Relaxed structures: PdAgZnIn

In PdAgZnIn, every Pd atom was replaced by Li, Cu or Au. Each began in the structure of PdAgZnIn, and the atoms and the lattice relaxed within its symmetry.

PdAgZnIn (F-43m), relaxed in HSE12:
{"group": "F-43m", "cell": {"a": 6.449}, "sites": [["Ag", "4b", 0, 0, 0.5], ["In", "4d", 0.25, 0.25, 0.75], ["Pd", "4a", 0, 0, 0], ["Zn", "4c", 0.25, 0.25, 0.25]]}

LiAgZnIn (F-43m), unstable to distortion according to a learned potential, relaxed in PBEsol:
{"group": "F-43m", "cell": {"a": 6.431}, "sites": [["Ag", "4b", 0, 0, 0.5], ["In", "4d", 0.25, 0.25, 0.75], ["Li", "4a", 0, 0, 0], ["Zn", "4c", 0.25, 0.25, 0.25]]}

LiAgZnIn (F-43m), unstable to distortion according to a learned potential, relaxed in r2SCAN+SOC:
{"group": "F-43m", "cell": {"a": 6.476}, "sites": [["Ag", "4b", 0, 0, 0.5], ["In", "4d", 0.25, 0.25, 0.75], ["Li", "4a", 0, 0, 0], ["Zn", "4c", 0.25, 0.25, 0.25]]}

LiAgZnIn (F-43m), unstable to distortion according to a learned potential, relaxed in HSE06:
{"group": "F-43m", "cell": {"a": 6.522}, "sites": [["Ag", "4b", 0, 0, 0.5], ["In", "4d", 0.25, 0.25, 0.75], ["Li", "4a", 0, 0, 0], ["Zn", "4c", 0.25, 0.25, 0.25]]}

LiAgZnIn (F-43m), unstable to distortion according to a learned potential, relaxed in HSE12:
{"group": "F-43m", "cell": {"a": 6.512}, "sites": [["Ag", "4b", 0, 0, 0.5], ["In", "4d", 0.25, 0.25, 0.75], ["Li", "4a", 0, 0, 0], ["Zn", "4c", 0.25, 0.25, 0.25]]}

CuAgZnIn (F-43m), unstable to distortion according to a learned potential, relaxed in PBEsol:
{"group": "F-43m", "cell": {"a": 6.331}, "sites": [["Ag", "4b", 0, 0, 0.5], ["Cu", "4a", 0, 0, 0], ["In", "4d", 0.25, 0.25, 0.75], ["Zn", "4c", 0.25, 0.25, 0.25]]}

CuAgZnIn (F-43m), unstable to distortion according to a learned potential, relaxed in r2SCAN+SOC:
{"group": "F-43m", "cell": {"a": 6.368}, "sites": [["Ag", "4b", 0, 0, 0.5], ["Cu", "4a", 0, 0, 0], ["In", "4d", 0.25, 0.25, 0.75], ["Zn", "4c", 0.25, 0.25, 0.25]]}

CuAgZnIn (F-43m), unstable to distortion according to a learned potential, relaxed in HSE06:
{"group": "F-43m", "cell": {"a": 6.427}, "sites": [["Ag", "4b", 0, 0, 0.5], ["Cu", "4a", 0, 0, 0], ["In", "4d", 0.25, 0.25, 0.75], ["Zn", "4c", 0.25, 0.25, 0.25]]}

CuAgZnIn (F-43m), unstable to distortion according to a learned potential, relaxed in HSE12:
{"group": "F-43m", "cell": {"a": 6.42}, "sites": [["Ag", "4b", 0, 0, 0.5], ["Cu", "4a", 0, 0, 0], ["In", "4d", 0.25, 0.25, 0.75], ["Zn", "4c", 0.25, 0.25, 0.25]]}

AuAgZnIn (F-43m), unstable to distortion according to a learned potential, relaxed in PBEsol:
{"group": "F-43m", "cell": {"a": 6.518}, "sites": [["Ag", "4b", 0, 0, 0.5], ["Au", "4a", 0, 0, 0], ["In", "4d", 0.25, 0.25, 0.75], ["Zn", "4c", 0.25, 0.25, 0.25]]}

AuAgZnIn (F-43m), unstable to distortion according to a learned potential, relaxed in r2SCAN+SOC:
{"group": "F-43m", "cell": {"a": 6.554}, "sites": [["Ag", "4b", 0, 0, 0.5], ["Au", "4a", 0, 0, 0], ["In", "4d", 0.25, 0.25, 0.75], ["Zn", "4c", 0.25, 0.25, 0.25]]}

AuAgZnIn (F-43m), unstable to distortion according to a learned potential, relaxed in HSE06:
{"group": "F-43m", "cell": {"a": 6.598}, "sites": [["Ag", "4b", 0, 0, 0.5], ["Au", "4a", 0, 0, 0], ["In", "4d", 0.25, 0.25, 0.75], ["Zn", "4c", 0.25, 0.25, 0.25]]}

AuAgZnIn (F-43m), unstable to distortion according to a learned potential, relaxed in HSE12:
{"group": "F-43m", "cell": {"a": 6.588}, "sites": [["Ag", "4b", 0, 0, 0.5], ["Au", "4a", 0, 0, 0], ["In", "4d", 0.25, 0.25, 0.75], ["Zn", "4c", 0.25, 0.25, 0.25]]}

LiAgZnIn (F-43m), held on the lattice of PdAgZnIn, relaxed in r2SCAN:
{"group": "F-43m", "cell": {"a": 6.427}, "sites": [["Ag", "4b", 0, 0, 0.5], ["In", "4d", 0.25, 0.25, 0.75], ["Li", "4a", 0, 0, 0], ["Zn", "4c", 0.25, 0.25, 0.25]]}

LiAgZnIn (F-43m), held on the lattice of PdAgZnIn, relaxed in PBEsol:
{"group": "F-43m", "cell": {"a": 6.383}, "sites": [["Ag", "4b", 0, 0, 0.5], ["In", "4d", 0.25, 0.25, 0.75], ["Li", "4a", 0, 0, 0], ["Zn", "4c", 0.25, 0.25, 0.25]]}

LiAgZnIn (F-43m), held on the lattice of PdAgZnIn, relaxed in r2SCAN+SOC:
{"group": "F-43m", "cell": {"a": 6.426}, "sites": [["Ag", "4b", 0, 0, 0.5], ["In", "4d", 0.25, 0.25, 0.75], ["Li", "4a", 0, 0, 0], ["Zn", "4c", 0.25, 0.25, 0.25]]}

LiAgZnIn (F-43m), held on the lattice of PdAgZnIn, relaxed in HSE06:
{"group": "F-43m", "cell": {"a": 6.456}, "sites": [["Ag", "4b", 0, 0, 0.5], ["In", "4d", 0.25, 0.25, 0.75], ["Li", "4a", 0, 0, 0], ["Zn", "4c", 0.25, 0.25, 0.25]]}

LiAgZnIn (F-43m), held on the lattice of PdAgZnIn, relaxed in HSE12:
{"group": "F-43m", "cell": {"a": 6.449}, "sites": [["Ag", "4b", 0, 0, 0.5], ["In", "4d", 0.25, 0.25, 0.75], ["Li", "4a", 0, 0, 0], ["Zn", "4c", 0.25, 0.25, 0.25]]}
